Relaxed structures: SnSi2Ge3

Films of SnSi2Ge3 with (100) faces were cut to different thicknesses. Hydrogen caps every broken bond. Indices refer to the conventional cell of the ordered crystal (Pmn21). On the cubic axes of the simpler crystal in which Si and Sn aren't told apart, (100) is of the type {110}. The in-plane lattice was held at the bulk's, and all atoms relaxed.

SnSi2Ge3 (Pmn21), relaxed in r2SCAN (VASP):
{"group": "Pmn2_1", "cell": {"a": 4.051, "b": 12.214, "c": 5.707}, "sites": [["Ge", "2a", 0, 0.0801, 0.7377], ["Ge", "2a", 0, 0.4023, 0.7811], ["Ge", "2a", 0, 0.7673, 0.7347], ["Si", "2a", 0, 0.2359, 0.9992], ["Si", "2a", 0, 0.9224, 0.9956], ["Sn", "2a", 0, 0.5909, 0.0018]]}

SnSi2Ge3 (Pmn21), relaxed in PBEsol (GPAW):
{"group": "Pmn2_1", "cell": {"a": 4.047, "b": 12.238, "c": 5.693}, "sites": [["Ge", "2a", 0, 0.0801, 0.7371], ["Ge", "2a", 0, 0.4027, 0.7825], ["Ge", "2a", 0, 0.7675, 0.7353], ["Si", "2a", 0, 0.2356, 0.9992], ["Si", "2a", 0, 0.9227, 0.9962], ["Sn", "2a", 0, 0.5912, 0.9996]]}

The (100) surface of SnSi2Ge3 (Pmn21), 4.0 Å film, hydrogen-capped, relaxed in r2SCAN (VASP):
24
Lattice="12.2139 0 0 0 5.7068 0 0 0 17.761" pbc="T T F"
H 4.98 3.894 6.353
H 2.819 0.48 6.622
H 7.368 0.589 6.669
H 11.187 0.573 6.704
H 0.92 3.584 6.678
H 9.374 3.725 6.773
Sn 5.043 2.897 7.753
Ge 2.904 1.382 7.865
Ge 7.28 1.544 7.874
Si 0.962 2.769 7.925
Ge 11.2 1.421 7.988
Si 9.274 2.84 7.969
Ge 1.014 4.275 9.773
Si 11.252 5.622 9.836
Si 2.94 5.694 9.792
Ge 9.309 4.235 9.896
Ge 4.934 4.398 9.887
Sn 7.171 0.043 10.008
H 2.84 0.871 10.988
H 11.294 0.731 11.083
H 9.395 3.334 11.139
H 1.027 3.426 11.057
H 4.846 3.443 11.092
H 7.234 1.041 11.408

The (100) surface of SnSi2Ge3 (Pmn21), 4.0 Å film, hydrogen-capped, relaxed in PBEsol (GPAW):
24
Lattice="12.2375 0 0 0 5.6929 0 0 0 17.761" pbc="T T F"
H 5.002 3.892 6.351
H 2.837 0.461 6.592
H 11.201 0.549 6.681
H 7.376 0.563 6.655
H 0.921 3.603 6.665
H 9.379 3.742 6.769
Sn 5.055 2.888 7.755
Ge 2.918 1.38 7.852
Ge 7.285 1.535 7.877
Si 0.966 2.766 7.919
Ge 11.219 1.418 7.98
Si 9.284 2.837 7.972
Ge 1.019 4.265 9.781
Si 11.272 5.613 9.842
Si 2.953 5.684 9.789
Ge 9.32 4.227 9.909
Ge 4.953 4.381 9.884
Sn 7.183 0.042 10.006
H 2.858 0.896 10.992
H 11.316 0.756 11.096
H 1.037 3.395 11.08
H 4.861 3.41 11.106
H 9.401 3.307 11.169
H 7.235 1.046 11.41

The (100) surface of SnSi2Ge3 (Pmn21), 6.1 Å film, hydrogen-capped, relaxed in r2SCAN (VASP):
30
Lattice="12.2139 0 0 0 5.7068 0 0 0 19.7847" pbc="T T F"
H 4.862 3.884 6.355
H 7.369 0.661 6.53
H 2.755 0.443 6.715
H 11.253 0.555 6.707
H 0.935 3.598 6.744
H 9.466 3.742 6.752
Sn 5.013 2.881 7.749
Ge 7.291 1.579 7.764
Ge 2.877 1.36 7.945
Si 9.306 2.841 7.931
Ge 11.214 1.396 7.996
Si 0.955 2.781 7.992
Sn 7.184 0.062 9.892
Ge 0.999 4.247 9.892
Ge 9.297 4.199 9.892
Ge 4.955 4.385 9.892
Si 11.229 5.636 9.892
Si 2.947 5.683 9.892
Ge 2.877 1.36 11.84
Ge 11.214 1.396 11.789
Si 0.955 2.781 11.793
Si 9.306 2.841 11.854
Ge 7.291 1.579 12.02
Sn 5.013 2.881 12.036
H 0.935 3.598 13.041
H 9.466 3.742 13.032
H 2.755 0.443 13.07
H 11.253 0.555 13.078
H 7.369 0.661 13.254
H 4.862 3.884 13.43

The (100) surface of SnSi2Ge3 (Pmn21), 6.1 Å film, hydrogen-capped, relaxed in PBEsol (GPAW):
30
Lattice="12.2375 0 0 0 5.6929 0 0 0 19.7847" pbc="T T F"
H 4.878 3.886 6.358
H 7.367 0.635 6.515
H 2.78 0.42 6.693
H 11.273 0.526 6.684
H 0.94 3.613 6.727
H 9.475 3.753 6.736
Ge 7.294 1.572 7.766
Sn 5.025 2.876 7.754
Ge 2.892 1.362 7.938
Si 9.317 2.835 7.924
Ge 11.234 1.392 7.986
Si 0.959 2.778 7.983
Sn 7.198 0.065 9.892
Ge 1.003 4.239 9.892
Ge 9.309 4.192 9.892
Ge 4.974 4.375 9.892
Si 11.251 5.625 9.892
Si 2.958 5.674 9.892
Ge 2.892 1.362 11.847
Ge 11.234 1.392 11.798
Si 0.959 2.778 11.801
Si 9.317 2.835 11.861
Ge 7.294 1.572 12.019
Sn 5.025 2.876 12.03
H 9.475 3.753 13.049
H 2.78 0.42 13.092
H 11.273 0.526 13.101
H 0.94 3.613 13.058
H 7.367 0.635 13.269
H 4.878 3.886 13.427

The (100) surface of SnSi2Ge3 (Pmn21), 8.1 Å film, hydrogen-capped, relaxed in r2SCAN (VASP):
36
Lattice="12.2139 0 0 0 5.7068 0 0 0 21.8084" pbc="T T F"
H 4.849 3.822 6.268
H 7.42 0.699 6.491
H 2.708 0.437 6.724
H 11.251 0.535 6.748
H 0.9 3.614 6.766
H 9.509 3.765 6.799
Ge 7.308 1.593 7.741
Sn 5.006 2.865 7.695
Ge 2.856 1.367 7.944
Ge 11.214 1.389 8.029
Si 0.941 2.79 8.008
Si 9.322 2.85 7.962
Ge 4.946 4.403 9.815
Sn 7.189 0.05 9.853
Ge 0.994 4.238 9.923
Ge 9.31 4.196 9.938
Si 2.934 5.69 9.893
Si 11.236 5.651 9.943
Ge 2.903 1.342 11.87
Ge 11.22 1.385 11.886
Si 0.978 2.797 11.865
Si 9.28 2.836 11.915
Ge 7.268 1.549 11.993
Sn 5.024 2.904 11.956
Ge 1 4.242 13.779
Si 11.273 5.643 13.8
Si 2.892 5.703 13.846
Ge 9.358 4.22 13.864
Sn 7.208 0.012 14.114
Ge 4.906 4.446 14.067
H 11.313 0.761 15.042
H 2.704 0.912 15.01
H 9.506 3.291 15.084
H 0.963 3.389 15.061
H 4.794 3.553 15.317
H 7.365 0.968 15.54

The (100) surface of SnSi2Ge3 (Pmn21), 8.1 Å film, hydrogen-capped, relaxed in PBEsol (GPAW):
36
Lattice="12.2375 0 0 0 5.6929 0 0 0 21.8084" pbc="T T F"
H 4.863 3.824 6.275
H 7.418 0.676 6.475
H 2.733 0.413 6.7
H 11.269 0.505 6.723
H 0.906 3.629 6.748
H 9.521 3.778 6.781
Ge 7.311 1.588 7.743
Sn 5.017 2.86 7.704
Ge 2.872 1.365 7.936
Ge 11.234 1.383 8.018
Si 0.944 2.784 7.998
Si 9.334 2.845 7.955
Ge 4.964 4.392 9.819
Sn 7.204 0.053 9.853
Ge 0.998 4.229 9.922
Ge 9.323 4.191 9.937
Si 11.258 5.638 9.941
Si 2.944 5.677 9.892
Ge 2.915 1.345 11.872
Ge 11.239 1.382 11.887
Si 0.979 2.792 11.867
Si 9.294 2.831 11.916
Ge 7.273 1.545 11.99
Sn 5.034 2.899 11.955
Ge 1.004 4.23 13.79
Si 11.293 5.631 13.81
Ge 9.366 4.212 13.872
Si 2.903 5.692 13.854
Sn 7.22 0.013 14.104
Ge 4.927 4.434 14.065
H 2.717 0.931 15.027
H 11.332 0.783 15.061
H 9.504 3.26 15.108
H 0.969 3.352 15.085
H 4.82 3.523 15.333
H 7.375 0.978 15.533
